Relaxed structures: ZrWN2

In ZrWN2, one Zr atom in 8 was replaced by Ti, Hf or Bi. All runs used one cell of 32 atoms, in which the atoms and the lattice relaxed.

ZrWN2 (P-6m2), relaxed in r2SCAN (VASP):
{"group": "P-6m2", "cell": {"a": 3.658, "c": 4.419}, "sites": [["N", "1b", 0, 0, 0.5], ["N", "1c", "1/3", "2/3", 0], ["W", "1a", 0, 0, 0], ["Zr", "1d", "1/3", "2/3", 0.5]]}

Ti substituting for Zr in ZrWN2 (P-6m2), 1 in 8, relaxed in r2SCAN (VASP):
{"group": "P-6m2", "cell": {"a": 7.283, "c": 8.791}, "sites": [["N", "1c", "1/3", "2/3", 0], ["N", "1d", "1/3", "2/3", 0.5], ["N", "2g", 0, 0, 0.2432], ["N", "3j", 0.3138, 0.1569, 0], ["N", "3k", 0.3337, 0.1669, 0.5], ["N", "6n", 0.5007, 0.0014, 0.2498], ["Ti", "1a", 0, 0, 0], ["W", "2h", "1/3", "2/3", 0.2484], ["W", "6n", 0.3292, 0.1646, 0.2464], ["Zr", "1b", 0, 0, 0.5], ["Zr", "3j", 0.5024, 0.0047, 0], ["Zr", "3k", 0.0001, 0.5, 0.5]]}

Ti substituting for Zr in ZrWN2 (P-6m2), 1 in 8, relaxed in PBEsol (VASP):
{"group": "P-6m2", "cell": {"a": 7.25, "c": 8.709}, "sites": [["N", "1c", "1/3", "2/3", 0], ["N", "1d", "1/3", "2/3", 0.5], ["N", "2g", 0, 0, 0.2432], ["N", "3j", 0.3147, 0.1574, 0], ["N", "3k", 0.3332, 0.1666, 0.5], ["N", "6n", 0.5007, 0.0014, 0.2498], ["Ti", "1a", 0, 0, 0], ["W", "2h", "1/3", "2/3", 0.2487], ["W", "6n", 0.3293, 0.1646, 0.2468], ["Zr", "1b", 0, 0, 0.5], ["Zr", "3j", 0.5021, 0.0043, 0], ["Zr", "3k", 0.5002, 0.0004, 0.5]]}

Hf substituting for Zr in ZrWN2 (P-6m2), 1 in 8, relaxed in r2SCAN (VASP):
{"group": "P-6m2", "cell": {"a": 7.312, "c": 8.829}, "sites": [["Hf", "1a", 0, 0, 0], ["N", "1c", "1/3", "2/3", 0], ["N", "1d", "1/3", "2/3", 0.5], ["N", "2g", 0, 0, 0.2476], ["N", "3j", 0.3264, 0.1632, 0], ["N", "3k", 0.3321, 0.1661, 0.5], ["N", "6n", 0.0024, 0.5012, 0.2499], ["W", "2h", "1/3", "2/3", 0.2498], ["W", "6n", 0.3382, 0.1691, 0.2506], ["Zr", "1b", 0, 0, 0.5], ["Zr", "3j", 0.5014, 0.0029, 0], ["Zr", "3k", 0.5005, 0.0011, 0.5]]}

Hf substituting for Zr in ZrWN2 (P-6m2), 1 in 8, relaxed in PBEsol (VASP):
{"group": "P-6m2", "cell": {"a": 7.28, "c": 8.745}, "sites": [["Hf", "1a", 0, 0, 0], ["N", "1c", "1/3", "2/3", 0], ["N", "1d", "1/3", "2/3", 0.5], ["N", "2g", 0, 0, 0.248], ["N", "3j", 0.328, 0.164, 0], ["N", "3k", 0.3329, 0.1665, 0.5], ["N", "6n", 0.0009, 0.5004, 0.2499], ["W", "2h", "1/3", "2/3", 0.2499], ["W", "6n", 0.3352, 0.1676, 0.2505], ["Zr", "1b", 0, 0, 0.5], ["Zr", "3j", 0.501, 0.0019, 0], ["Zr", "3k", 0.5002, 0.0004, 0.5]]}

Bi substituting for Zr in ZrWN2 (P-6m2), 1 in 8, relaxed in r2SCAN (VASP):
{"group": "P-6m2", "cell": {"a": 7.376, "c": 8.916}, "sites": [["Bi", "1a", 0, 0, 0], ["N", "1c", "1/3", "2/3", 0], ["N", "1d", "1/3", "2/3", 0.5], ["N", "2g", 0, 0, 0.2553], ["N", "3j", 0.3509, 0.1755, 0], ["N", "3k", 0.3302, 0.1651, 0.5], ["N", "6n", 0.0057, 0.5028, 0.2502], ["W", "2h", "1/3", "2/3", 0.252], ["W", "6n", 0.3547, 0.1774, 0.2596], ["Zr", "1b", 0, 0, 0.5], ["Zr", "3j", 0.0008, 0.5004, 0], ["Zr", "3k", 0.0001, 0.5001, 0.5]]}

Bi substituting for Zr in ZrWN2 (P-6m2), 1 in 8, relaxed in PBEsol (VASP):
{"group": "P-6m2", "cell": {"a": 7.34, "c": 8.826}, "sites": [["Bi", "1a", 0, 0, 0], ["N", "1c", "1/3", "2/3", 0], ["N", "1d", "1/3", "2/3", 0.5], ["N", "2g", 0, 0, 0.2551], ["N", "3j", 0.3509, 0.1754, 0], ["N", "3k", 0.3325, 0.1663, 0.5], ["N", "6n", 0.004, 0.502, 0.2504], ["W", "2h", "1/3", "2/3", 0.2519], ["W", "6n", 0.3499, 0.175, 0.2599], ["Zr", "1b", 0, 0, 0.5], ["Zr", "3j", 0.0017, 0.5009, 0], ["Zr", "3k", 0.0021, 0.501, 0.5]]}
